Relaxed structures: YC2

In YC2, one C atom in 16 was replaced by F or Cl. All runs used one cell of 24 atoms, in which the atoms and the lattice relaxed.

YC2 (I4/mmm), relaxed in HSEsol:
{"group": "I4/mmm", "cell": {"a": 3.631, "c": 6.138}, "sites": [["C", "4e", 0, 0, 0.3952], ["Y", "2a", 0, 0, 0]]}

F substituting for C in YC2 (I4/mmm), 1 in 16, relaxed in r2SCAN:
24
Lattice="0 -7.4421 0 -7.4048 0 0.0852 3.7813 -3.7211 -6.2259" pbc="T T T"
Y 3.689 -7.444 -6.113
Y -0.035 -3.723 -6.032
C 1.931 -9.406 -5.518
C -1.781 -9.031 -5.492
C -1.781 -5.856 -5.492
C 1.931 -5.481 -5.518
F -2.233 -3.723 -4.536
C 0.049 -7.444 -3.802
C -3.716 -7.444 -3.557
C 0.105 -3.723 -3.6
Y -2.003 -5.473 -3.028
Y -2.003 -1.972 -3.028
Y -5.495 -5.482 -2.943
Y -5.495 -1.963 -2.943
C -3.91 -3.723 -2.58
C -0.09 -7.444 -2.538
C -3.775 -7.444 -2.273
C -0.06 -3.723 -2.333
C -1.906 -5.59 -0.58
C -1.906 -1.855 -0.58
C -5.639 -5.555 -0.517
C -5.639 -1.89 -0.517
Y -3.7 -3.723 -0.174
Y -0.089 -7.444 -0.066

F substituting for C in YC2 (I4/mmm), 1 in 16, relaxed in PBEsol:
24
Lattice="0 -7.2848 0 -7.3184 0 0.2522 3.8767 -3.6424 -6.3005" pbc="T T T"
Y 0.209 -3.644 -6.095
Y -3.48 -7.286 -5.983
C 2.057 -9.176 -5.521
C 2.057 -5.397 -5.521
C -1.588 -8.91 -5.4
C -1.588 -5.663 -5.4
F -2.409 -3.644 -4.309
C 0.085 -7.286 -3.87
C 0.13 -3.644 -3.664
C -3.581 -7.286 -3.531
Y -1.918 -5.372 -2.951
Y -1.918 -1.916 -2.951
Y -5.406 -5.387 -2.792
Y -5.406 -1.901 -2.792
C -0.074 -7.286 -2.599
C -3.885 -3.644 -2.381
C -0.02 -3.644 -2.383
C -3.666 -7.286 -2.238
C -1.808 -5.477 -0.521
C -1.808 -1.81 -0.521
C -5.509 -5.481 -0.369
C -5.509 -1.807 -0.369
Y -0.04 -7.286 -0.179
Y -3.609 -3.644 -0.054

F substituting for C in YC2 (I4/mmm), 1 in 16, relaxed in HSE06:
24
Lattice="0 -7.4419 0 -7.3956 0 0.0591 3.7551 -3.721 -6.183" pbc="T T T"
Y 3.638 -7.443 -6.063
Y -0.052 -3.722 -5.993
C 1.895 -9.407 -5.487
C -1.815 -9.02 -5.474
C -1.815 -5.867 -5.474
C 1.895 -5.48 -5.487
F -2.167 -3.723 -4.556
C 0.019 -7.443 -3.767
C 0.107 -3.723 -3.57
C -3.725 -7.443 -3.544
Y -5.486 -5.474 -2.956
Y -2.012 -5.47 -3.025
Y -5.486 -1.971 -2.956
Y -2.012 -1.975 -3.025
C -3.903 -3.723 -2.623
C -0.088 -7.443 -2.504
C -3.783 -7.443 -2.266
C -0.057 -3.723 -2.31
C -1.911 -5.586 -0.587
C -1.911 -1.859 -0.587
C -5.64 -5.538 -0.538
C -5.64 -1.907 -0.538
Y -3.712 -3.723 -0.216
Y -0.091 -7.443 -0.01

F substituting for C in YC2 (I4/mmm), 1 in 16, relaxed in HSEsol:
24
Lattice="0 -7.3659 0 -7.3204 0 0.0505 3.7098 -3.683 -6.1471" pbc="T T T"
Y 3.6 -7.367 -6.025
Y -0.077 -3.684 -5.959
C 1.864 -9.308 -5.455
C 1.864 -5.426 -5.455
C -1.798 -8.926 -5.445
C -1.798 -5.809 -5.445
F -2.144 -3.684 -4.534
C 0.013 -7.367 -3.758
C 0.104 -3.684 -3.551
C -3.691 -7.367 -3.531
Y -1.986 -5.419 -3.016
Y -1.986 -1.95 -3.016
Y -5.44 -5.429 -2.945
Y -5.44 -1.94 -2.945
C -3.861 -3.684 -2.615
C -0.089 -7.367 -2.495
C -3.743 -7.367 -2.253
C -0.06 -3.684 -2.292
C -1.893 -5.534 -0.589
C -1.893 -1.835 -0.589
C -5.588 -5.483 -0.544
C -5.588 -1.886 -0.544
Y -3.674 -3.684 -0.217
Y -0.085 -7.367 -0.011

Cl substituting for C in YC2 (I4/mmm), 1 in 16, relaxed in r2SCAN:
24
Lattice="0.1495 -7.4789 -0.0351 -7.4789 0.1495 0.0351 3.8444 -3.8444 -6.2791" pbc="T T T"
Y 3.886 -7.6 -6.247
Y 0.112 -3.746 -6.212
C 2.109 -9.448 -5.676
C -1.683 -5.656 -5.629
C -1.755 -9.359 -5.51
C 2.02 -5.584 -5.51
C 0.157 -7.496 -3.939
Cl -3.248 -4.091 -3.905
C -3.588 -7.377 -3.732
C 0.038 -3.75 -3.732
Y 1.935 -9.273 -3.177
Y -1.501 -5.838 -3.153
Y -5.444 -5.353 -2.945
Y -1.986 -1.894 -2.945
C 0.186 -7.525 -2.623
C -4.081 -3.258 -2.457
C -3.599 -7.342 -2.446
C 0.004 -3.739 -2.446
C -1.742 -5.596 -0.701
C -5.63 -1.709 -0.624
C -5.48 -5.496 -0.516
C -1.843 -1.859 -0.516
Y 0.103 -7.441 -0.342
Y -3.662 -3.676 -0.045

Cl substituting for C in YC2 (I4/mmm), 1 in 16, relaxed in PBEsol:
24
Lattice="0.1347 -7.3587 -0.0256 -7.3587 0.1347 0.0256 3.7688 -3.7688 -6.2381" pbc="T T T"
Y -3.551 -7.325 -6.168
Y 0.092 -3.682 -6.168
C 2.051 -9.284 -5.608
C -1.688 -5.545 -5.577
C -1.738 -9.202 -5.463
C 1.969 -5.495 -5.463
C 0.128 -7.361 -3.939
Cl -3.222 -4.011 -3.926
C -3.549 -7.261 -3.708
C 0.028 -3.684 -3.708
Y 1.891 -9.124 -3.13
Y -1.514 -5.719 -3.112
Y -5.374 -5.297 -2.933
Y -1.937 -1.859 -2.933
C 0.166 -7.399 -2.62
C -3.995 -3.238 -2.457
C -3.554 -7.235 -2.414
C 0.001 -3.679 -2.414
C -1.728 -5.505 -0.68
C -5.543 -1.691 -0.625
C -5.402 -5.419 -0.519
C -1.814 -1.831 -0.519
Y 0.092 -7.325 -0.349
Y -3.617 -3.616 -0.072

Cl substituting for C in YC2 (I4/mmm), 1 in 16, relaxed in HSE06:
24
Lattice="0.151 -7.4649 -0.0415 -7.4649 0.151 0.0415 3.8434 -3.8434 -6.26" pbc="T T T"
Y 0.28 -11.199 -6.233
Y 3.876 -7.604 -6.233
C 2.113 -9.436 -5.664
C -1.683 -5.641 -5.611
C -1.748 -9.35 -5.485
C 2.027 -5.575 -5.485
C 0.161 -7.484 -3.938
Cl -3.235 -4.089 -3.884
C -3.577 -7.361 -3.72
C 0.037 -3.746 -3.72
Y 1.933 -9.256 -3.182
Y -1.488 -5.835 -3.137
Y -5.432 -5.338 -2.925
Y -1.985 -1.891 -2.925
C 0.192 -7.515 -2.625
C -4.069 -3.254 -2.46
C -3.593 -7.329 -2.44
C 0.006 -3.73 -2.44
C -1.733 -5.59 -0.705
C -5.609 -1.714 -0.62
C -5.468 -5.483 -0.504
C -1.84 -1.856 -0.504
Y 0.105 -7.429 -0.354
Y -3.652 -3.671 -0.055

Cl substituting for C in YC2 (I4/mmm), 1 in 16, relaxed in HSEsol:
24
Lattice="0.1436 -7.3869 -0.0314 -7.3869 0.1436 0.0314 3.7923 -3.7923 -6.2226" pbc="T T T"
Y 3.825 -7.509 -6.189
Y 0.113 -3.691 -6.158
C 2.076 -9.329 -5.614
C -1.681 -5.571 -5.574
C -1.737 -9.246 -5.451
C 1.994 -5.515 -5.451
C 0.144 -7.396 -3.914
Cl -3.217 -4.036 -3.879
C -3.55 -7.282 -3.7
C 0.029 -3.702 -3.7
Y 1.905 -9.157 -3.147
Y -1.493 -5.76 -3.111
Y -5.385 -5.297 -2.918
Y -1.956 -1.868 -2.918
C 0.18 -7.433 -2.604
C -4.021 -3.231 -2.453
C -3.563 -7.256 -2.42
C 0.003 -3.69 -2.42
C -1.725 -5.528 -0.691
C -5.556 -1.696 -0.621
C -5.416 -5.431 -0.508
C -1.821 -1.837 -0.508
Y 0.097 -7.349 -0.339
Y -3.617 -3.636 -0.061
